Relaxed structures: Ga3AlN4

In Ga3AlN4, one N atom in 16 (site 4 of 4) was replaced by C, S or As. All runs used one cell of 32 atoms, in which the atoms and the lattice relaxed.

Ga3AlN4 (R3m), relaxed in r2SCAN+D3(BJ):
{"group": "R3m", "cell": {"a": 3.149, "c": 30.855}, "sites": [["Al", "3a", 0, 0, 0.25], ["Ga", "3a", 0, 0, 0.5008], ["Ga", "3a", 0, 0, 0.7501], ["Ga", "3a", 0, 0, 0.9991], ["N", "3a", 0, 0, 0.1891], ["N", "3a", 0, 0, 0.438], ["N", "3a", 0, 0, 0.6872], ["N", "3a", 0, 0, 0.9357]]}

C substituting for N (site 4 of 4) in Ga3AlN4 (R3m), 1 in 16, spin-polarized, relaxed in r2SCAN:
{"group": "R3m", "cell": {"a": 6.334, "c": 31.088}, "sites": [["Al", "3a", 0, 0, 0.75], ["Al", "9b", 0.1695, 0.339, 0.0841], ["C", "3a", 0, 0, 0.0629], ["Ga", "3a", 0, 0, 0.0004], ["Ga", "3a", 0, 0, 0.25], ["Ga", "3a", 0, 0, 0.5], ["Ga", "9b", 0.0001, 0.5, 0.4992], ["Ga", "9b", 0.0001, 0.5001, 0.2497], ["Ga", "9b", 0.1668, 0.3337, 0.3341], ["N", "3a", 0, 0, 0.3129], ["N", "3a", 0, 0, 0.5622], ["N", "3a", 0, 0, 0.8108], ["N", "9b", 0.0022, 0.5011, 0.312], ["N", "9b", 0.1667, 0.3335, 0.8953], ["N", "9b", 0.167, 0.334, 0.3975], ["N", "9b", 0.1678, 0.3356, 0.1449]]}

C substituting for N (site 4 of 4) in Ga3AlN4 (R3m), 1 in 16, spin-polarized, relaxed in PBEsol:
{"group": "R3m", "cell": {"a": 6.334, "c": 31.114}, "sites": [["Al", "3a", 0, 0, 0.75], ["Al", "9b", 0.0048, 0.5024, 0.7492], ["C", "3a", 0, 0, 0.4371], ["Ga", "3a", 0, 0, 0.25], ["Ga", "3a", 0, 0, 0.4994], ["Ga", "3a", 0, 0, 0.9999], ["Ga", "9b", 0.0003, 0.5002, 0.4992], ["Ga", "9b", 0.1667, 0.3334, 0.3341], ["Ga", "9b", 0.1667, 0.3335, 0.5836], ["N", "3a", 0, 0, 0.1872], ["N", "3a", 0, 0, 0.6891], ["N", "3a", 0, 0, 0.9378], ["N", "9b", 0.0002, 0.5001, 0.9381], ["N", "9b", 0.0007, 0.5004, 0.4359], ["N", "9b", 0.0024, 0.5012, 0.6883], ["N", "9b", 0.1678, 0.3356, 0.5214]]}

C substituting for N (site 4 of 4) in Ga3AlN4 (R3m), 1 in 16, spin-polarized, relaxed in r2SCAN+D3(BJ):
{"group": "R3m", "cell": {"a": 6.315, "c": 30.998}, "sites": [["Al", "3a", 0, 0, 0.25], ["Al", "9b", 0.1694, 0.3389, 0.5841], ["C", "3a", 0, 0, 0.5629], ["Ga", "3a", 0, 0, 0], ["Ga", "3a", 0, 0, 0.5004], ["Ga", "3a", 0, 0, 0.75], ["Ga", "9b", 0.0001, 0.5, 0.9992], ["Ga", "9b", 0.0001, 0.5, 0.7497], ["Ga", "9b", 0.1668, 0.3337, 0.8342], ["N", "3a", 0, 0, 0.0622], ["N", "3a", 0, 0, 0.3108], ["N", "3a", 0, 0, 0.8129], ["N", "9b", 0.0022, 0.5011, 0.812], ["N", "9b", 0.1667, 0.3335, 0.3953], ["N", "9b", 0.167, 0.334, 0.8975], ["N", "9b", 0.1678, 0.3356, 0.6449]]}

S substituting for N (site 4 of 4) in Ga3AlN4 (R3m), 1 in 16, relaxed in r2SCAN:
{"group": "R3m", "cell": {"a": 6.412, "c": 31.343}, "sites": [["Al", "3a", 0, 0, 0.7502], ["Al", "9b", 0.0511, 0.5255, 0.7459], ["Ga", "3a", 0, 0, 0.0002], ["Ga", "3a", 0, 0, 0.25], ["Ga", "3a", 0, 0, 0.5091], ["Ga", "9b", 0.0002, 0.5001, 0.0001], ["Ga", "9b", 0.0014, 0.5007, 0.4995], ["Ga", "9b", 0.168, 0.336, 0.5847], ["N", "3a", 0, 0, 0.1868], ["N", "3a", 0, 0, 0.6891], ["N", "3a", 0, 0, 0.9383], ["N", "9b", 0.0054, 0.5027, 0.4363], ["N", "9b", 0.1667, 0.3335, 0.271], ["N", "9b", 0.1672, 0.3344, 0.0202], ["N", "9b", 0.1691, 0.3382, 0.5222], ["S", "3a", 0, 0, 0.4365]]}

S substituting for N (site 4 of 4) in Ga3AlN4 (R3m), 1 in 16, relaxed in PBEsol:
{"group": "R3m", "cell": {"a": 6.414, "c": 31.36}, "sites": [["Al", "3a", 0, 0, 0.7497], ["Al", "9b", 0.1916, 0.3832, 0.0874], ["Ga", "3a", 0, 0, 0.25], ["Ga", "3a", 0, 0, 0.5001], ["Ga", "3a", 0, 0, 0.9906], ["Ga", "9b", 0.0023, 0.5012, 0.2487], ["Ga", "9b", 0.1667, 0.3334, 0.8332], ["Ga", "9b", 0.1674, 0.3348, 0.3338], ["N", "3a", 0, 0, 0.3132], ["N", "3a", 0, 0, 0.5619], ["N", "3a", 0, 0, 0.8109], ["N", "9b", 0.0001, 0.5, 0.5623], ["N", "9b", 0.0006, 0.5003, 0.8132], ["N", "9b", 0.0051, 0.5026, 0.3112], ["N", "9b", 0.1691, 0.3382, 0.397], ["S", "3a", 0, 0, 0.0633]]}

S substituting for N (site 4 of 4) in Ga3AlN4 (R3m), 1 in 16, relaxed in r2SCAN+D3(BJ):
{"group": "R3m", "cell": {"a": 6.392, "c": 31.242}, "sites": [["Al", "3a", 0, 0, 0.2502], ["Al", "9b", 0.0512, 0.5256, 0.2459], ["Ga", "3a", 0, 0, 0.0091], ["Ga", "3a", 0, 0, 0.5003], ["Ga", "3a", 0, 0, 0.75], ["Ga", "9b", 0.0001, 0.5001, 0.5001], ["Ga", "9b", 0.0015, 0.5007, 0.9995], ["Ga", "9b", 0.168, 0.336, 0.0847], ["N", "3a", 0, 0, 0.1891], ["N", "3a", 0, 0, 0.4383], ["N", "3a", 0, 0, 0.6868], ["N", "9b", 0.0057, 0.5028, 0.9364], ["N", "9b", 0.1667, 0.3335, 0.771], ["N", "9b", 0.1673, 0.3346, 0.5202], ["N", "9b", 0.1691, 0.3383, 0.0222], ["S", "3a", 0, 0, 0.9365]]}

As substituting for N (site 4 of 4) in Ga3AlN4 (R3m), 1 in 16, relaxed in r2SCAN:
{"group": "R3m", "cell": {"a": 6.434, "c": 31.451}, "sites": [["Al", "3a", 0, 0, 0.7506], ["Al", "9b", 0.1852, 0.3704, 0.0869], ["As", "3a", 0, 0, 0.0611], ["Ga", "3a", 0, 0, 0.2501], ["Ga", "3a", 0, 0, 0.5021], ["Ga", "3a", 0, 0, 0.99], ["Ga", "9b", 0.0003, 0.5001, 0.0008], ["Ga", "9b", 0.0004, 0.5002, 0.4995], ["Ga", "9b", 0.0038, 0.5019, 0.2487], ["N", "3a", 0, 0, 0.3132], ["N", "3a", 0, 0, 0.5623], ["N", "3a", 0, 0, 0.8113], ["N", "9b", 0.0003, 0.5002, 0.065], ["N", "9b", 0.0092, 0.5046, 0.3103], ["N", "9b", 0.1668, 0.3337, 0.8953], ["N", "9b", 0.17, 0.34, 0.1467]]}

As substituting for N (site 4 of 4) in Ga3AlN4 (R3m), 1 in 16, relaxed in PBEsol:
{"group": "R3m", "cell": {"a": 6.435, "c": 31.46}, "sites": [["Al", "3a", 0, 0, 0.7495], ["Al", "9b", 0.0374, 0.5187, 0.7464], ["As", "3a", 0, 0, 0.439], ["Ga", "3a", 0, 0, 0.2499], ["Ga", "3a", 0, 0, 0.5102], ["Ga", "3a", 0, 0, 0.9979], ["Ga", "9b", 0.1669, 0.3338, 0.8325], ["Ga", "9b", 0.1669, 0.3339, 0.3339], ["Ga", "9b", 0.1685, 0.3371, 0.5847], ["N", "3a", 0, 0, 0.1869], ["N", "3a", 0, 0, 0.6887], ["N", "3a", 0, 0, 0.9376], ["N", "9b", 0.0001, 0.5001, 0.4352], ["N", "9b", 0.0004, 0.5002, 0.938], ["N", "9b", 0.0065, 0.5033, 0.6865], ["N", "9b", 0.1714, 0.3428, 0.523]]}

As substituting for N (site 4 of 4) in Ga3AlN4 (R3m), 1 in 16, relaxed in r2SCAN+D3(BJ):
{"group": "R3m", "cell": {"a": 6.414, "c": 31.353}, "sites": [["Al", "3a", 0, 0, 0.7506], ["Al", "9b", 0.1852, 0.3704, 0.0869], ["As", "3a", 0, 0, 0.0611], ["Ga", "3a", 0, 0, 0.2501], ["Ga", "3a", 0, 0, 0.5021], ["Ga", "3a", 0, 0, 0.9899], ["Ga", "9b", 0.0002, 0.5001, 0.0009], ["Ga", "9b", 0.0004, 0.5002, 0.4995], ["Ga", "9b", 0.0037, 0.5019, 0.2487], ["N", "3a", 0, 0, 0.3132], ["N", "3a", 0, 0, 0.5623], ["N", "3a", 0, 0, 0.8113], ["N", "9b", 0.0002, 0.5001, 0.0649], ["N", "9b", 0.0094, 0.5047, 0.3103], ["N", "9b", 0.1669, 0.3337, 0.8953], ["N", "9b", 0.1699, 0.3399, 0.1467]]}
